Crystal record: BeHg4S3Te2 (R3m)

BeHg4S3Te2 was built from MgZn4S3Te2 (R3m; itself made from ZnS by substitution) by replacing Zn by Hg, then replacing Mg by Be.

The geometry is from r2SCAN (500 eV cutoff) under symmetry constraints. Values from PBEsol and the machine-learned potential PET-MAD-S 1.6 follow a separate relaxation.

Computing times, on virtual CPUs of a shared AMD EPYC server
Method | k-points | One run
r2SCAN | 7×7×7 | 2.5 min on 1 CPU
PBEsol | 7×7×7 | 94 s on 1 CPU
r2SCAN+rVV10 | 7×7×7 | 73 s on 6 CPUs
HSE06 | 4×4×4 | 89 s on 2 CPUs
PET-MAD-S 1.6 | n/a | under 1 s on 1 CPU
One run is the wall time to compute the 10-atom cell from scratch, at fixed geometry with those k-points, plus any analysis of its bands, orbitals and charges, which differs between methods. Semilocal runs correct the energies, forces and stresses of HSE06 for a coarse k-mesh, and a single run's time leaves them out.

The formation energy's elemental references include the S8 molecule.

The crystal is trigonal (R3m). Its primitive cell in fractional coordinates:
a, b, c = 4.228, 4.228, 17.672 Å; α, β, γ = 90°, 96.87°, 120°
Be 0.7317 0.8659 0.5976
S 0.6366 0.3183 0.9549
S 0.5629 0.7814 0.3443
S 0.0998 0.0499 0.1497
Hg 0.5413 0.2706 0.8119
Hg 0.9302 0.4651 0.3953
Hg 0.4658 0.7329 0.1987
Hg 0.003 0.0015 0.0044
Te 0.8244 0.9122 0.7365
Te 0.0378 0.5189 0.5566

Be has 4 Te at 2.43 to 2.54 Å.

Formation energy (eV/atom): r2SCAN gives −0.228, PBEsol gives −0.180, PET-MAD-S 1.6 gives −0.239
Volume per atom (Å³): r2SCAN gives 27.09, PBEsol gives 26.34, PET-MAD-S 1.6 gives 27.15
Bulk modulus (GPa): PET-MAD-S 1.6 gives 50
Highest TO phonon at Γ (cm⁻¹): r2SCAN gives 455, PBEsol gives 456, PET-MAD-S 1.6 gives 450

It has no band gap in r2SCAN. It has none in HSE06 either.

At 0 K, r2SCAN finds no imaginary vibration at the zone centre.